Relaxed structures: PtPd4Bi

Films of PtPd4Bi were cut with (010) or (100) faces. Each has the bulk's composition, and bare surfaces. Indices refer to the conventional cell of the ordered crystal (C2/m). The in-plane lattice was held at the bulk's, and all atoms relaxed.

The (010) surface of PtPd4Bi (C2/m), 8.5 Å film, relaxed in r2SCAN:
12
Lattice="4.9004 -0.005 0 -1.5568 4.6899 0 0 0 20.1935" pbc="T T F"
Pd 0 0 6.638
Pd 1.672 2.342 6.656
Bi 2.45 -0.003 7.906
Pt -0.778 2.345 7.94
Pd 0 0 9.435
Pd 1.672 2.342 9.428
Pd 2.45 -0.003 10.766
Pd -0.778 2.345 10.758
Pt 0 0 12.254
Bi 1.672 2.342 12.287
Pd 2.45 -0.003 13.538
Pd -0.778 2.345 13.555

The (010) surface of PtPd4Bi (C2/m), 8.5 Å film, relaxed in PBEsol:
12
Lattice="4.8602 0.0044 0 -1.535 4.6506 0 0 0 20.1935" pbc="T T F"
Pd 0 0 6.663
Pd 1.663 2.327 6.674
Bi 2.43 0.002 7.916
Pt -0.768 2.325 7.962
Pd 0 0 9.446
Pd 1.663 2.327 9.432
Pd -0.768 2.325 10.748
Pd 2.43 0.002 10.762
Pt 0 0 12.232
Bi 1.663 2.327 12.278
Pd 2.43 0.002 13.519
Pd -0.768 2.325 13.53

The (100) surface of PtPd4Bi (C2/m), 9.3 Å film, relaxed in r2SCAN:
24
Lattice="4.9004 0 0 0 8.5902 0 0 0 19.9792" pbc="T T F"
Bi 3.162 0 6.397
Pd 3.159 2.921 6.482
Pd 3.159 5.669 6.482
Pd 0.72 1.53 6.56
Pt 0.752 4.295 6.563
Pd 0.72 7.061 6.56
Pt 1.577 0 8.753
Pd 4.004 1.407 8.793
Bi 4.017 4.295 8.807
Pd 4.004 7.183 8.793
Pd 1.56 2.838 8.883
Pd 1.56 5.752 8.883
Pd 2.32 1.457 11.096
Pd 2.32 7.133 11.096
Bi 4.764 0 11.172
Pd 4.776 2.888 11.187
Pt 2.303 4.295 11.226
Pd 4.776 5.702 11.187
Pt 3.128 0 13.416
Pd 3.16 2.765 13.419
Pd 3.16 5.825 13.419
Pd 0.72 1.374 13.498
Pd 0.72 7.216 13.498
Bi 0.718 4.295 13.582

The (100) surface of PtPd4Bi (C2/m), 9.3 Å film, relaxed in PBEsol:
24
Lattice="4.8602 0 0 0 8.5298 0 0 0 19.9792" pbc="T T F"
Bi 3.168 0 6.393
Pd 3.157 2.902 6.51
Pd 3.157 5.628 6.51
Pd 0.737 1.522 6.591
Pt 0.774 4.265 6.591
Pd 0.737 7.008 6.591
Pt 1.567 0 8.765
Pd 3.973 1.397 8.798
Bi 3.985 4.265 8.83
Pd 3.973 7.133 8.798
Pd 1.552 2.814 8.89
Pd 1.552 5.716 8.89
Bi 4.723 0 11.15
Pd 2.296 1.451 11.089
Pd 2.296 7.079 11.089
Pd 4.735 2.868 11.182
Pt 2.281 4.265 11.214
Pd 4.735 5.662 11.182
Pt 3.074 0 13.388
Pd 3.111 2.743 13.388
Pd 3.111 5.787 13.388
Pd 0.692 1.363 13.469
Pd 0.692 7.167 13.469
Bi 0.68 4.265 13.586
